Relaxed structures: ZrTi3CrC5

One point defect at a time was put into ZrTi3CrC5: C vacancy (site 5 of 5); Ti-on-Cr antisite; Zr vacancy. The perfect cell has 40 atoms. Its lattice was held, and the atoms relaxed.

A neutral C vacancy (site 5 of 5) in ZrTi3CrC5 (R3m), 40-atom cell, spin-polarized, relaxed in r2SCAN:
{"group": "R3m", "cell": {"a": 6.167, "c": 37.519}, "sites": [["C", "3a", 0, 0, 0.1026], ["C", "3a", 0, 0, 0.5022], ["C", "3a", 0, 0, 0.6936], ["C", "3a", 0, 0, 0.9021], ["C", "9b", 0.0004, 0.5002, 0.1024], ["C", "9b", 0.0009, 0.5004, 0.502], ["C", "9b", 0.0029, 0.5015, 0.9019], ["C", "9b", 0.1668, 0.3336, 0.6337], ["C", "9b", 0.1694, 0.3387, 0.0257], ["Cr", "3a", 0, 0, 0.9962], ["Cr", "9b", 0.1748, 0.3496, 0.3325], ["Ti", "3a", 0, 0, 0.202], ["Ti", "3a", 0, 0, 0.6013], ["Ti", "3a", 0, 0, 0.8023], ["Ti", "9b", 0.0001, 0.5001, 0.8021], ["Ti", "9b", 0.0026, 0.5013, 0.2007], ["Ti", "9b", 0.0117, 0.5058, 0.5995], ["Zr", "3a", 0, 0, 0.3976], ["Zr", "9b", 0.1676, 0.3351, 0.7324]]}

A neutral C vacancy (site 5 of 5) in ZrTi3CrC5 (R3m), 40-atom cell, spin-polarized, relaxed in PBEsol:
{"group": "R3m", "cell": {"a": 6.119, "c": 37.228}, "sites": [["C", "3a", 0, 0, 0.1027], ["C", "3a", 0, 0, 0.5023], ["C", "3a", 0, 0, 0.6944], ["C", "3a", 0, 0, 0.9026], ["C", "9b", 0.0011, 0.5006, 0.5021], ["C", "9b", 0.0015, 0.5007, 0.1024], ["C", "9b", 0.0035, 0.5018, 0.9021], ["C", "9b", 0.0052, 0.5026, 0.3007], ["C", "9b", 0.1698, 0.3397, 0.0247], ["Cr", "3a", 0, 0, 0.9969], ["Cr", "9b", 0.182, 0.364, 0.3322], ["Ti", "3a", 0, 0, 0.2025], ["Ti", "3a", 0, 0, 0.6011], ["Ti", "3a", 0, 0, 0.8023], ["Ti", "9b", 0.0003, 0.5002, 0.8018], ["Ti", "9b", 0.0028, 0.5014, 0.2009], ["Ti", "9b", 0.0122, 0.5061, 0.6004], ["Zr", "3a", 0, 0, 0.3964], ["Zr", "9b", 0.1675, 0.3349, 0.7318]]}

A neutral Ti-on-Cr antisite in ZrTi3CrC5 (R3m), 40-atom cell, spin-polarized, relaxed in r2SCAN:
{"group": "R3m", "cell": {"a": 6.167, "c": 37.519}, "sites": [["C", "3a", 0, 0, 0.1027], ["C", "3a", 0, 0, 0.3002], ["C", "3a", 0, 0, 0.5019], ["C", "3a", 0, 0, 0.6934], ["C", "3a", 0, 0, 0.9009], ["C", "9b", 0.0006, 0.5003, 0.9011], ["C", "9b", 0.0046, 0.5023, 0.2999], ["C", "9b", 0.1667, 0.3334, 0.8352], ["C", "9b", 0.167, 0.334, 0.4361], ["C", "9b", 0.1691, 0.3382, 0.0278], ["Cr", "9b", 0.0037, 0.5018, 0.9974], ["Ti", "3a", 0, 0, 0.2013], ["Ti", "3a", 0, 0, 0.6007], ["Ti", "3a", 0, 0, 0.8023], ["Ti", "3a", 0, 0, 0.997], ["Ti", "9b", 0.0001, 0.5, 0.2014], ["Ti", "9b", 0.0002, 0.5001, 0.8024], ["Ti", "9b", 0.1672, 0.3343, 0.9337], ["Zr", "3a", 0, 0, 0.3991], ["Zr", "9b", 0.0004, 0.5002, 0.3986]]}

A neutral Ti-on-Cr antisite in ZrTi3CrC5 (R3m), 40-atom cell, spin-polarized, relaxed in PBEsol:
{"group": "R3m", "cell": {"a": 6.119, "c": 37.228}, "sites": [["C", "3a", 0, 0, 0.1026], ["C", "3a", 0, 0, 0.2996], ["C", "3a", 0, 0, 0.502], ["C", "3a", 0, 0, 0.6919], ["C", "3a", 0, 0, 0.9011], ["C", "9b", 0, 0.5, 0.9012], ["C", "9b", 0.0058, 0.5029, 0.3006], ["C", "9b", 0.1668, 0.3335, 0.8352], ["C", "9b", 0.1675, 0.3351, 0.4361], ["C", "9b", 0.1709, 0.3419, 0.0275], ["Cr", "9b", 0.0243, 0.5122, 0.9972], ["Ti", "3a", 0, 0, 0.2015], ["Ti", "3a", 0, 0, 0.6017], ["Ti", "3a", 0, 0, 0.8023], ["Ti", "3a", 0, 0, 0.9968], ["Ti", "9b", 0.0004, 0.5002, 0.2016], ["Ti", "9b", 0.0007, 0.5004, 0.8023], ["Ti", "9b", 0.1668, 0.3336, 0.934], ["Zr", "3a", 0, 0, 0.3998], ["Zr", "9b", 0.0013, 0.5007, 0.3978]]}

A neutral Zr vacancy in ZrTi3CrC5 (R3m), 40-atom cell, relaxed in r2SCAN:
{"group": "R3m", "cell": {"a": 6.167, "c": 37.519}, "sites": [["C", "3a", 0, 0, 0.0015], ["C", "3a", 0, 0, 0.1926], ["C", "3a", 0, 0, 0.4008], ["C", "3a", 0, 0, 0.6014], ["C", "3a", 0, 0, 0.8006], ["C", "9b", 0.167, 0.3341, 0.3356], ["C", "9b", 0.1673, 0.3345, 0.7354], ["C", "9b", 0.1695, 0.339, 0.9369], ["C", "9b", 0.173, 0.346, 0.1345], ["C", "9b", 0.1748, 0.3495, 0.5264], ["Cr", "3a", 0, 0, 0.492], ["Cr", "9b", 0.0364, 0.5182, 0.4999], ["Ti", "3a", 0, 0, 0.1038], ["Ti", "3a", 0, 0, 0.3019], ["Ti", "3a", 0, 0, 0.7004], ["Ti", "9b", 0.0009, 0.5005, 0.7013], ["Ti", "9b", 0.1676, 0.3352, 0.4336], ["Ti", "9b", 0.1691, 0.3382, 0.634], ["Zr", "9b", 0.0031, 0.5015, 0.8981]]}

A neutral Zr vacancy in ZrTi3CrC5 (R3m), 40-atom cell, relaxed in PBEsol:
{"group": "R3m", "cell": {"a": 6.119, "c": 37.228}, "sites": [["C", "3a", 0, 0, 0.0016], ["C", "3a", 0, 0, 0.1918], ["C", "3a", 0, 0, 0.401], ["C", "3a", 0, 0, 0.6016], ["C", "3a", 0, 0, 0.8003], ["C", "9b", 0.1667, 0.3334, 0.3354], ["C", "9b", 0.1671, 0.3342, 0.7353], ["C", "9b", 0.1684, 0.3369, 0.9366], ["C", "9b", 0.1713, 0.3426, 0.1348], ["C", "9b", 0.1743, 0.3487, 0.5265], ["Cr", "3a", 0, 0, 0.4931], ["Cr", "9b", 0.0331, 0.5165, 0.4994], ["Ti", "3a", 0, 0, 0.1037], ["Ti", "3a", 0, 0, 0.302], ["Ti", "3a", 0, 0, 0.7008], ["Ti", "9b", 0.0011, 0.5006, 0.7014], ["Ti", "9b", 0.1672, 0.3344, 0.4339], ["Ti", "9b", 0.1685, 0.3371, 0.6343], ["Zr", "9b", 0.0027, 0.5013, 0.8979]]}
